Relaxed structures: SiP2

In SiP2, one Si atom in 8 was replaced by Ge or Sb. All runs used one cell of 24 atoms, in which the atoms and the lattice relaxed.

Ge substituting for Si in SiP2 (Pa-3), 1 in 8, relaxed in PBEsol (GPAW):
{"group": "R-3", "cell": {"a": 8.099, "c": 19.833}, "sites": [["Ge", "3a", 0, 0, 0], ["P", "6c", 0, 0, 0.1948], ["P", "6c", 0, 0, 0.3044], ["P", "18f", 0.0202, 0.7524, 0.0669], ["P", "18f", 0.0211, 0.7607, 0.5652], ["Si", "3b", 0, 0, 0.5], ["Si", "9d", 0, 0.5, 0.5], ["Si", "9e", 0, 0.5, 0]]}

Ge substituting for Si in SiP2 (Pa-3), 1 in 8, relaxed in LDA (CP2K):
{"group": "R-3", "cell": {"a": 8.049, "c": 19.708}, "sites": [["Ge", "3a", 0, 0, 0], ["P", "6c", 0, 0, 0.1949], ["P", "6c", 0, 0, 0.3044], ["P", "18f", 0.0203, 0.7529, 0.0668], ["P", "18f", 0.0212, 0.7608, 0.5652], ["Si", "3b", 0, 0, 0.5], ["Si", "9d", 0, 0.5, 0.5], ["Si", "9e", 0, 0.5, 0]]}

Sb substituting for Si in SiP2 (Pa-3), 1 in 8, relaxed in PBEsol (GPAW):
{"group": "R-3", "cell": {"a": 8.159, "c": 20.032}, "sites": [["P", "6c", 0, 0, 0.1959], ["P", "6c", 0, 0, 0.3051], ["P", "18f", 0.0193, 0.2597, 0.0651], ["P", "18f", 0.0222, 0.2794, 0.5698], ["Sb", "3b", 0, 0, 0.5], ["Si", "3a", 0, 0, 0], ["Si", "9d", 0, 0.5, 0.5], ["Si", "9e", 0, 0.5, 0]]}

Sb substituting for Si in SiP2 (Pa-3), 1 in 8, relaxed in LDA (CP2K):
{"group": "R-3", "cell": {"a": 8.114, "c": 19.913}, "sites": [["P", "6c", 0, 0, 0.1959], ["P", "6c", 0, 0, 0.3051], ["P", "18f", 0.0195, 0.2596, 0.0651], ["P", "18f", 0.0224, 0.2796, 0.5699], ["Sb", "3b", 0, 0, 0.5], ["Si", "3a", 0, 0, 0], ["Si", "9d", 0, 0.5, 0.5], ["Si", "9e", 0, 0.5, 0]]}
